Relaxed structures: Ga4Al4N7As

The amount of Hg in Ga4Al4N7As was varied, by putting it in place of one Al atom (site 3 of 4) in cells of 32 and 16 atoms. In each cell the atoms and the lattice relaxed.

Ga4Al4N7As (Cm), relaxed in HISS:
{"group": "Cm", "cell": {"a": 21.742, "b": 3.234, "c": 5.596, "beta": 104.86}, "sites": [["Al", "2a", 0.1456, 0, 0.4737], ["Al", "2a", 0.2538, 0.5, 0.4154], ["Al", "2a", 0.4879, 0, 0.1148], ["Al", "2a", 0.4943, 0.5, 0.6954], ["As", "2a", 0.036, 0, 0.3676], ["Ga", "2a", 0.1242, 0.5, 0.9596], ["Ga", "2a", 0.2517, 0, 0.9295], ["Ga", "2a", 0.3697, 0, 0.702], ["Ga", "2a", 0.3752, 0.5, 0.2115], ["N", "2a", 0.0259, 0.5, 0.8563], ["N", "2a", 0.1587, 0, 0.8282], ["N", "2a", 0.1654, 0.5, 0.3274], ["N", "2a", 0.2772, 0, 0.6068], ["N", "2a", 0.2824, 0.5, 0.1229], ["N", "2a", 0.3995, 0, 0.0602], ["N", "2a", 0.4026, 0.5, 0.5787]]}

Hg substituting for Al (site 3 of 4) in Ga4Al4N7As (Cm), 12.5% Hg, relaxed in r2SCAN:
32
Lattice="-0.0005 6.4154 -0.0004 1.4728 -3.2075 -5.5839 -11.1824 -1.603 -0.0094" pbc="T T T"
N -4.837 -3.21 -5.307
N -4.84 0.004 -5.29
Al -9.545 -3.187 -4.844
Al -9.555 -0.019 -4.845
Al -2.098 -0.001 -4.616
Hg -1.941 3.211 -4.534
N -7.826 -3.196 -4.143
N -7.835 -0.01 -4.146
As 0.187 -0.004 -3.878
As 0.361 3.21 -3.808
Ga -4.812 0.003 -3.239
Ga -4.797 3.206 -3.216
Ga -7.56 -1.601 -2.997
Ga -7.587 1.603 -3.003
N -2.854 0 -2.795
N -2.962 3.207 -2.585
N -5.692 -1.594 -2.464
N -5.708 1.596 -2.471
Al -10.578 -1.604 -1.607
Al -10.557 1.605 -1.565
Ga -2.491 1.613 -1.642
Ga -2.488 4.801 -1.641
N -8.666 -1.605 -1.293
N -8.648 1.606 -1.266
N -0.229 1.603 -1.041
N -0.235 4.812 -1.043
Al -5.553 1.608 -0.537
Al -5.543 4.81 -0.533
Ga -8.181 -0.002 -0.209
N -3.75 1.777 -0.187
Ga -8.189 3.212 -0.206
N -3.741 4.639 -0.183

Hg substituting for Al (site 3 of 4) in Ga4Al4N7As (Cm), 12.5% Hg, relaxed in PBEsol:
32
Lattice="-0.0008 6.4076 -0.0005 1.4723 -3.2036 -5.584 -11.1554 -1.6006 -0.0035" pbc="T T T"
N -4.822 -3.206 -5.294
N -4.81 0.004 -5.275
Al -9.525 -3.184 -4.845
Al -9.532 -0.019 -4.848
Al -2.105 0 -4.617
Hg -1.973 3.209 -4.532
N -7.805 -3.191 -4.138
N -7.81 -0.01 -4.143
As 0.178 -0.003 -3.882
As 0.338 3.204 -3.819
Ga -4.787 0.004 -3.222
Ga -4.777 3.202 -3.202
Ga -7.545 -1.599 -2.993
Ga -7.575 1.601 -3.001
N -2.832 0.001 -2.787
N -2.938 3.204 -2.576
N -5.678 -1.592 -2.459
N -5.696 1.594 -2.467
Al -10.558 -1.602 -1.606
Al -10.54 1.604 -1.566
Ga -2.44 1.609 -1.633
Ga -2.439 4.798 -1.632
N -8.647 -1.604 -1.284
N -8.631 1.606 -1.259
N -0.267 1.6 -1.056
N -0.273 4.807 -1.058
Al -5.534 1.602 -0.534
Al -5.523 4.808 -0.529
Ga -8.161 -0.002 -0.2
N -3.723 1.769 -0.195
Ga -8.16 3.208 -0.195
N -3.714 4.641 -0.189

Hg substituting for Al (site 3 of 4) in Ga4Al4N7As (Cm), 12.5% Hg, relaxed in HSE06:
32
Lattice="-0.0004 6.4082 -0.0004 1.4726 -3.2038 -5.5815 -11.1676 -1.6014 -0.0059" pbc="T T T"
N -4.831 -3.206 -5.3
N -4.829 0.004 -5.283
Al -9.528 -3.184 -4.84
Al -9.536 -0.019 -4.841
Al -2.106 -0.001 -4.618
Hg -1.951 3.207 -4.534
N -7.813 -3.192 -4.137
N -7.82 -0.01 -4.141
As 0.183 -0.003 -3.875
As 0.354 3.207 -3.808
Ga -4.803 0.003 -3.232
Ga -4.789 3.203 -3.209
Ga -7.552 -1.599 -2.992
Ga -7.578 1.601 -2.999
N -2.847 0 -2.791
N -2.951 3.204 -2.589
N -5.685 -1.592 -2.461
N -5.699 1.594 -2.468
Al -10.561 -1.602 -1.601
Al -10.54 1.603 -1.56
Ga -2.484 1.613 -1.642
Ga -2.48 4.794 -1.641
N -8.652 -1.604 -1.288
N -8.634 1.605 -1.262
N -0.232 1.601 -1.04
N -0.238 4.806 -1.042
Al -5.545 1.605 -0.536
Al -5.535 4.805 -0.532
Ga -8.171 -0.002 -0.206
N -3.741 1.769 -0.185
Ga -8.176 3.208 -0.203
N -3.733 4.64 -0.182

Hg substituting for Al (site 3 of 4) in Ga4Al4N7As (Cm), 25% Hg, relaxed in r2SCAN:
16
Lattice="0 3.1895 0 -1.3817 0 5.6462 12.1261 -1.5947 0.4372" pbc="T T T"
N 5.13 1.595 0.405
Al 0.436 1.595 1.018
Hg 8.72 1.595 1.238
N 2.189 1.595 1.692
Ga 5.211 1.595 2.387
As 10.951 1.595 2.41
Ga 2.538 0 2.805
N 7.111 1.595 2.959
N 4.44 0 3.296
Ga 7.12 0 3.922
Al -0.412 0 4.27
N 1.513 0 4.47
N -0.956 1.595 4.906
Al 4.529 0 5.289
N 6.382 0 5.616
Ga 1.829 1.595 5.563

Hg substituting for Al (site 3 of 4) in Ga4Al4N7As (Cm), 25% Hg, relaxed in PBEsol:
16
Lattice="0 3.1883 0 -1.3945 0 5.6411 12.1275 -1.5941 0.4097" pbc="T T T"
N 5.131 1.594 0.402
Al 0.432 1.594 1
Hg 8.684 1.594 1.242
N 2.192 1.594 1.677
Ga 5.212 1.594 2.379
As 10.935 1.594 2.36
Ga 2.536 0 2.789
N 7.117 1.594 2.952
N 4.44 0 3.284
Ga 7.115 0 3.924
Al -0.412 0 4.242
N 1.513 0 4.453
N -0.979 1.594 4.873
Al 4.518 0 5.277
N 6.373 0 5.617
Ga 1.82 1.594 5.55

Hg substituting for Al (site 3 of 4) in Ga4Al4N7As (Cm), 25% Hg, relaxed in HSE06:
16
Lattice="0 3.1894 0 -1.4043 0 5.6472 12.1447 -1.5947 0.3933" pbc="T T T"
N 5.133 1.595 0.393
Al 0.45 1.595 0.989
Hg 8.682 1.595 1.246
N 2.197 1.595 1.673
As 10.968 1.595 2.337
Ga 5.207 1.595 2.372
Ga 2.537 0 2.787
N 7.104 1.595 2.959
N 4.44 0 3.282
Ga 7.086 0 3.919
Al -0.405 0 4.243
N 1.515 0 4.45
N -0.948 1.595 4.881
Al 4.51 0 5.279
Ga 1.813 1.595 5.543
N 6.362 0 5.617

Hg substituting for Al (site 3 of 4) in Ga4Al4N7As (Cm), 25% Hg, relaxed in HISS:
16
Lattice="0 3.1715 0 -1.4001 0 5.6085 12.0862 -1.5857 0.3851" pbc="T T T"
N 5.106 1.586 0.393
Al 0.451 1.586 0.978
Hg 8.623 1.586 1.24
N 2.186 1.586 1.66
As 10.906 1.586 2.305
Ga 5.18 1.586 2.356
Ga 2.527 0 2.767
N 7.061 1.586 2.944
N 4.416 0 3.252
Ga 7.051 0 3.892
Al -0.402 0 4.206
N 1.511 0 4.419
N -0.933 1.586 4.844
Al 4.49 0 5.244
Ga 1.807 1.586 5.504
N 6.33 0 5.575
